Magnetic moments of Ag6CrO5 (Cmcm)

The starting structure is that of Na6PbO5 (Cmcm), with Pb replaced by Cr, and Na replaced by Ag.

VASP relaxed the atoms and the lattice in PBE+U, with PBE PAW potentials (O, Cr_pv, Ag), a 520 eV cutoff, Gaussian smearing of 0.05 eV, U = 3.7 eV on Cr d and 5×5×2 k-points along the computed cell's own vectors. r2SCAN was run once at that geometry, with no U, from the same starting spins. Its potential for Cr has the 3p shell in the core. The spins are collinear and spin–orbit coupling is left out, so no moment has an orbital part. An atom's moment is the part within a sphere round it, so the atoms' moments needn't add up to the cell's. In a test, such moments on V to Ni lay typically 0.2 to 0.4 μB from measured ordered moments. In a test, a search of spin orders like the one below ended with antiparallel spins for three in four known antiferromagnets, and with parallel ones for seven in eight ferromagnets.

Computing times, on virtual CPUs of a shared server
Method | k-points | Work | Runs | Total CPU time
PBE+U (VASP) | 5×5×2 | 1 cell of 24 atoms, relaxed | 7 | 7.3 h
r2SCAN (VASP) | 5×5×2 | 1 cell of 24 atoms, fixed geometry | 1 | 89 min
A total includes any relaxation, mostly from another method's geometry, and further runs for band edges, spin states, other properties or references, whose cells and meshes can differ.

A machine-learned potential finds that the relaxed structure, once disturbed, distorts and gains about 71 meV per atom or more. In a metal, r2SCAN tends to overstate moments. The PBE+U formation energy is against the pure elements, each relaxed by the same method but with no U on Cr. It includes the fitted corrections of Wang et al. (2021) that the Materials Project uses: −0.687 eV for each O and −1.999 eV for each Cr. In a test on known compounds, such values lay typically 0.05 eV per atom from measured enthalpies, and over 0.18 in one case of ten. It doesn't show whether the crystal is stable against other compounds.

Property | Method and value
Net spin moment of the 24-atom cell | PBE+U gives 3.78 μB, r2SCAN gives 3.69 μB
Formation energy | PBE+U gives −0.587 eV/atom
Volume | PBE+U gives 13.83 Å³ per atom

In PBE+U the state given has parallel spins, and no gap or one of under 0.1 eV. Its spins started with sizes of 4 μB on Cr. The crystal was first relaxed from a start with parallel spins, and one other pattern of signs was then tried at that geometry. The first state is the one given. The other had antiparallel spins that cancel, and lay 41 meV per atom of Cr above it. An order that wasn't tried may lie lower. The relaxation kept the symmetry of the atoms and their starting spins. Any distortions of under 0.02 Å were then averaged out.

The crystal is orthorhombic (Cmcm). Its 24-atom cell in extended XYZ format, in Å:
24
Lattice="5.5449 -2.7996 0 5.5449 2.7996 0 0 0 10.6932" pbc="T T T"
O 5.545 -0.575 8.02
O 6.886 -1.716 1.351
O 4.204 -1.716 3.996
O 6.886 -1.716 3.996
O 4.204 1.716 6.698
O 4.204 1.716 9.342
O 4.204 -1.716 1.351
O 6.886 1.716 9.342
O 5.545 0.575 2.673
O 6.886 1.716 6.698
Cr 5.545 -1.245 2.673
Cr 5.545 1.245 8.02
Ag 5.545 -1.477 10.076
Ag 5.545 -1.477 5.963
Ag 5.545 1.477 4.73
Ag 8.845 -0.984 2.673
Ag 3.149 0 0
Ag 2.245 -0.984 2.673
Ag 7.941 0 5.347
Ag 5.545 1.477 0.617
Ag 8.845 0.984 8.02
Ag 7.941 0 0
Ag 3.149 0 5.347
Ag 2.245 0.984 8.02

Spin moments in μB, in the same order of atoms:
PBE+U: −0.16 −0.10 −0.10 −0.10 −0.10 −0.10 −0.10 −0.10 −0.16 −0.10 2.43 2.43 −0.02 −0.02 −0.02 −0.01 0.00 −0.01 0.00 −0.02 −0.01 0.00 0.00 −0.01
r2SCAN: −0.13 −0.06 −0.06 −0.06 −0.06 −0.06 −0.06 −0.06 −0.13 −0.06 2.08 2.08 0.00 0.00 0.00 0.01 0.01 0.01 0.01 0.00 0.01 0.01 0.01 0.01